Crystal record: V4MoSn (Amm2)

This crystal was modelled from Ta5Sn (Cmmm) by replacing Ta by Mo, then replacing 80% of the Mo by V in an ordered pattern.

Structure relaxed by r2SCAN in the program VASP. Relaxed separately: PBEsol (VASP) and the machine-learned potential MACE-MPA-0.

Computing times, on virtual CPUs of a shared Intel Xeon server
Method | k-points | One run
r2SCAN (VASP) | 9×9×12 | 3.7 min on 8 CPUs
PBEsol (VASP) | 9×9×12 | 2.8 min on 4 CPUs
mBEEF (VASP) | 9×9×12 | 6.4 min on 4 CPUs
MACE-MPA-0 | n/a | under 1 s on 1 CPU
One run is the wall time to compute the 6-atom cell from scratch, at fixed geometry with those k-points, plus any analysis of its bands, orbitals and charges, which differs between methods.

The density of states is a broadened average over interpolated bands, and can be 20% or more from the value at the Fermi level itself.

The crystal is orthorhombic (Amm2). Its primitive cell in POSCAR format:
V4MoSn
1.0
2.1764 -6.3671 0
2.1764 6.3671 0
0 0 3.2095
Sn V Mo
1 4 1
Direct
0.4993 0.5007 0.5
0.9968 0.0032 0
0.68 0.32 0
0.322 0.678 0
0.8379 0.1621 0.5
0.164 0.836 0.5

Method | Formation energy (eV/atom) | Volume per atom (Å³) | Bulk modulus (GPa) | Density of states within 0.4 eV of E_F (states/eV per atom)
r2SCAN | −0.070 | 14.83 | n/a | 0.86
PBEsol | −0.071 | 14.48 | n/a | 0.94
MACE-MPA-0 | −0.043 | 15.00 | 162 | n/a

It has no band gap in r2SCAN, and the states at the Fermi level are mainly V d.

At 0 K, MACE-MPA-0 finds no imaginary vibration in a supercell of 12 atoms. Its r2SCAN energy of mixing from Mo5Sn and V5Sn in the Cmmm structure is −59 meV/atom.